Relaxed structures: Ni2SeTe

Sheets with different numbers of (0001) layers were taken from layered Ni2SeTe, stacked as in the bulk. Each sheet stands free in vacuum, and its atoms and in-plane lattice relaxed.

A sheet of Ni2SeTe (R3m), 1 layer, relaxed in PBE+D3(BJ) (VASP):
4
Lattice="3.716 0 0 -1.858 3.2182 0 0 0 16.5209" pbc="T T F"
Te 0 2.145 6.48
Ni 0 0 7.696
Ni 0 2.145 9.104
Se 0 0 10.038

A sheet of Ni2SeTe (R3m), 2 layers, relaxed in PBE+D3(BJ) (VASP):
8
Lattice="3.7121 0 0 -1.8561 3.2148 0 0 0 22.7275" pbc="T T F"
Te 0 2.143 6.475
Ni 0 0 7.689
Ni 0 2.143 9.092
Se 0 0 10.045
Te 1.856 1.072 12.696
Ni 0 2.143 13.903
Ni 1.856 1.072 15.33
Se 0 2.143 16.235

A sheet of Ni2SeTe (R3m), 3 layers, relaxed in PBE+D3(BJ) (VASP):
12
Lattice="3.7144 0 0 -1.8572 3.2167 0 0 0 28.9341" pbc="T T F"
Te 0 2.144 6.467
Ni 0 0 7.677
Ni 0 2.144 9.082
Se 0 0 10.033
Te 1.857 1.072 12.701
Ni 0 2.144 13.904
Ni 1.857 1.072 15.324
Se 0 2.144 16.245
Te 0 0 18.912
Ni 1.857 1.072 20.112
Ni 0 0 21.54
Se 1.857 1.072 22.441

A sheet of Ni2SeTe (R3m), 4 layers, relaxed in PBE+D3(BJ) (VASP):
16
Lattice="3.7132 0 0 -1.8566 3.2157 0 0 0 35.1407" pbc="T T F"
Te 0 2.144 6.449
Ni 0 0 7.661
Ni 0 2.144 9.066
Se 0 0 10.018
Te 1.857 1.072 12.686
Ni 0 2.144 13.888
Ni 1.857 1.072 15.31
Se 0 2.144 16.23
Te 0 0 18.92
Ni 1.857 1.072 20.119
Ni 0 0 21.538
Se 1.857 1.072 22.461
Te 0 2.144 25.131
Ni 0 0 26.333
Ni 0 2.144 27.761
Se 0 0 28.664
